Relaxed structures: GaAl2N2P

A uniaxial stress strained GaAl2N2P along [11-20]. Positive strain is tensile. Indices refer to the conventional cell of the ordered crystal (P3m1). The atoms and the rest of the lattice relaxed, so that the only stress is the imposed one.

GaAl2N2P (P3m1), -0.75% uniaxial strain along [11-20], relaxed in r2SCAN (our DFT code):
{"group": "Cm", "cell": {"a": 5.825, "b": 3.328, "c": 8.439, "beta": 90.25}, "sites": [["Al", "2a", 0.0007, 0, 0.9599], ["Al", "2a", 0.3332, 0, 0.3675], ["Ga", "2a", 0.1668, 0.5, 0.6643], ["N", "2a", 0.1665, 0.5, 0.4318], ["N", "2a", 0.4998, 0.5, 0.7363], ["P", "2a", 0.3329, 0, 0.0902]]}

GaAl2N2P (P3m1), -0.75% uniaxial strain along [11-20], relaxed in PBEsol (our DFT code):
{"group": "Cm", "cell": {"a": 5.792, "b": 3.311, "c": 8.492, "beta": 90.25}, "sites": [["Al", "2a", 0.0007, 0, 0.9572], ["Al", "2a", 0.3333, 0, 0.3694], ["Ga", "2a", 0.1668, 0.5, 0.6639], ["N", "2a", 0.1664, 0.5, 0.4321], ["N", "2a", 0.4997, 0.5, 0.7351], ["P", "2a", 0.333, 0, 0.0924]]}

GaAl2N2P (P3m1), -0.75% uniaxial strain along [11-20], relaxed in LDA (CP2K):
{"group": "Cm", "cell": {"a": 5.758, "b": 3.292, "c": 8.408, "beta": 90.25}, "sites": [["Al", "2a", 0.0007, 0, 0.9583], ["Al", "2a", 0.3333, 0, 0.3685], ["Ga", "2a", 0.1668, 0.5, 0.6644], ["N", "2a", 0.1664, 0.5, 0.4314], ["N", "2a", 0.4997, 0.5, 0.7361], ["P", "2a", 0.3331, 0, 0.0912]]}

GaAl2N2P (P3m1), -1.5% uniaxial strain along [11-20], relaxed in r2SCAN (our DFT code):
{"group": "Cm", "cell": {"a": 5.841, "b": 3.303, "c": 8.448, "beta": 90.5}, "sites": [["Al", "2a", 0.0014, 0, 0.9596], ["Al", "2a", 0.3332, 0, 0.3676], ["Ga", "2a", 0.1669, 0.5, 0.6642], ["N", "2a", 0.1664, 0.5, 0.4319], ["N", "2a", 0.4996, 0.5, 0.7363], ["P", "2a", 0.3325, 0, 0.0905]]}

GaAl2N2P (P3m1), -1.5% uniaxial strain along [11-20], relaxed in PBEsol (our DFT code):
{"group": "Cm", "cell": {"a": 5.806, "b": 3.286, "c": 8.502, "beta": 90.52}, "sites": [["Al", "2a", 0.0015, 0, 0.957], ["Al", "2a", 0.3331, 0, 0.3693], ["Ga", "2a", 0.167, 0.5, 0.6638], ["N", "2a", 0.166, 0.5, 0.4322], ["N", "2a", 0.4995, 0.5, 0.7351], ["P", "2a", 0.333, 0, 0.0927]]}

GaAl2N2P (P3m1), -1.5% uniaxial strain along [11-20], relaxed in LDA (CP2K):
{"group": "Cm", "cell": {"a": 5.772, "b": 3.267, "c": 8.419, "beta": 90.5}, "sites": [["Al", "2a", 0.0015, 0, 0.9581], ["Al", "2a", 0.3332, 0, 0.3685], ["Ga", "2a", 0.167, 0.5, 0.6642], ["N", "2a", 0.1661, 0.5, 0.4315], ["N", "2a", 0.4995, 0.5, 0.7362], ["P", "2a", 0.3328, 0, 0.0916]]}

GaAl2N2P (P3m1), -2.25% uniaxial strain along [11-20], relaxed in r2SCAN (our DFT code):
{"group": "Cm", "cell": {"a": 5.855, "b": 3.278, "c": 8.457, "beta": 90.72}, "sites": [["Al", "2a", 0.002, 0, 0.9593], ["Al", "2a", 0.3332, 0, 0.3675], ["Ga", "2a", 0.167, 0.5, 0.664], ["N", "2a", 0.1663, 0.5, 0.4319], ["N", "2a", 0.4993, 0.5, 0.7364], ["P", "2a", 0.3322, 0, 0.0908]]}

GaAl2N2P (P3m1), -2.25% uniaxial strain along [11-20], relaxed in PBEsol (our DFT code):
{"group": "Cm", "cell": {"a": 5.82, "b": 3.261, "c": 8.514, "beta": 90.79}, "sites": [["Al", "2a", 0.0024, 0, 0.9566], ["Al", "2a", 0.333, 0, 0.3694], ["Ga", "2a", 0.1672, 0.5, 0.6636], ["N", "2a", 0.1655, 0.5, 0.4323], ["N", "2a", 0.4992, 0.5, 0.7352], ["P", "2a", 0.3327, 0, 0.0931]]}

GaAl2N2P (P3m1), -2.25% uniaxial strain along [11-20], relaxed in LDA (CP2K):
{"group": "Cm", "cell": {"a": 5.785, "b": 3.242, "c": 8.43, "beta": 90.73}, "sites": [["Al", "2a", 0.0022, 0, 0.9577], ["Al", "2a", 0.3331, 0, 0.3685], ["Ga", "2a", 0.1672, 0.5, 0.664], ["N", "2a", 0.1658, 0.5, 0.4316], ["N", "2a", 0.4992, 0.5, 0.7362], ["P", "2a", 0.3325, 0, 0.0919]]}

GaAl2N2P (P3m1), -2.25% uniaxial strain along [11-20], other dimensions held, relaxed in r2SCAN (our DFT code):
{"group": "Cm", "cell": {"a": 5.808, "b": 3.278, "c": 8.43, "beta": 90.0}, "sites": [["Al", "2a", 0.0008, 0, 0.9592], ["Al", "2a", 0.335, 0, 0.3676], ["Ga", "2a", 0.1673, 0.5, 0.664], ["N", "2a", 0.1676, 0.5, 0.4318], ["N", "2a", 0.4992, 0.5, 0.7362], ["P", "2a", 0.3302, 0, 0.0912]]}

GaAl2N2P (P3m1), -2.25% uniaxial strain along [11-20], other dimensions held, relaxed in PBEsol (our DFT code):
{"group": "Cm", "cell": {"a": 5.779, "b": 3.261, "c": 8.482, "beta": 90.0}, "sites": [["Al", "2a", 0.0005, 0, 0.9566], ["Al", "2a", 0.3357, 0, 0.3693], ["Ga", "2a", 0.1674, 0.5, 0.6635], ["N", "2a", 0.1676, 0.5, 0.4321], ["N", "2a", 0.4989, 0.5, 0.735], ["P", "2a", 0.33, 0, 0.0935]]}

GaAl2N2P (P3m1), -2.25% uniaxial strain along [11-20], other dimensions held, relaxed in LDA (CP2K):
{"group": "Cm", "cell": {"a": 5.744, "b": 3.242, "c": 8.397, "beta": 90.0}, "sites": [["Al", "2a", 0.0007, 0, 0.9577], ["Al", "2a", 0.3352, 0, 0.3686], ["Ga", "2a", 0.1675, 0.5, 0.664], ["N", "2a", 0.1674, 0.5, 0.4314], ["N", "2a", 0.499, 0.5, 0.736], ["P", "2a", 0.3303, 0, 0.0923]]}
